Crystal record: Ba2Au4Zn3Ga (P-4m2)

The starting structure is a calculated one from the Alexandria database (agm004532323).

The geometry is from r2SCAN (VASP, 520 eV cutoff) under symmetry constraints. Single-point runs followed with the hybrid HSE06 (VASP). Values from PBEsol (VASP) and the machine-learned potential MACE-MPA-0 follow a separate relaxation.

Computing times, on virtual CPUs of a shared Intel Xeon server
Method | k-points | One run
r2SCAN (VASP) | 6×6×3 | not given
r2SCAN (GPAW) | 6×6×3 | 21 min on 6 CPUs
PBEsol (VASP) | 6×6×3 | not given
mBEEF (VASP) | 6×6×3 | not given
r2SCAN+D4 (VASP) | 6×6×3 | not given
HSE06 (VASP) | 6×6×4 | not given
MACE-MPA-0 | n/a | under 1 s on 1 CPU
One run is the wall time to compute the 10-atom cell from scratch, at fixed geometry with those k-points, plus any analysis of its bands, orbitals and charges, which differs between methods. HSE06 (VASP) takes its exact exchange from every second k-point along each axis.

HSE06 tends to make a metal's bands too wide and its moments too large, so a GGA is often nearer to measurement. The density of states is a broadened average over interpolated bands, and can be 20% or more from the value at the Fermi level itself.

The crystal is tetragonal (P-4m2). Its primitive cell in JSON:
{"lattice_angstrom": [[-4.742, 0.0, 0.0], [0.0, -4.742, 0.0], [0.0, 0.0, 10.1134]], "species": ["Zn", "Zn", "Zn", "Ga", "Ba", "Ba", "Au", "Au", "Au", "Au"], "fractional": [[0.5, 0.5, 0.5], [0.0, 0.5, 0.8796], [0.5, 0.0, 0.1204], [0.0, 0.0, 0.5], [0.0, 0.5, 0.2452], [0.5, 0.0, 0.7548], [0.0, 0.0, 0.0], [0.5, 0.5, 0.0], [0.0, 0.5, 0.618], [0.5, 0.0, 0.382]]}

Property | r2SCAN | HSE06 | PBEsol | MACE-MPA-0
Formation energy (eV/atom) | −0.569 | n/a | −0.505 | −0.521
Volume per atom (Å³) | 22.74 | n/a | 22.00 | 23.54
Bulk modulus (GPa) | n/a | n/a | n/a | 51
Density of states at E_F (states/eV per atom) | 0.41 | 0.32 | 0.45 | n/a

It has no band gap in r2SCAN. It has none in HSE06 either.

At 0 K, MACE-MPA-0 finds no imaginary vibration in a supercell of 40 atoms.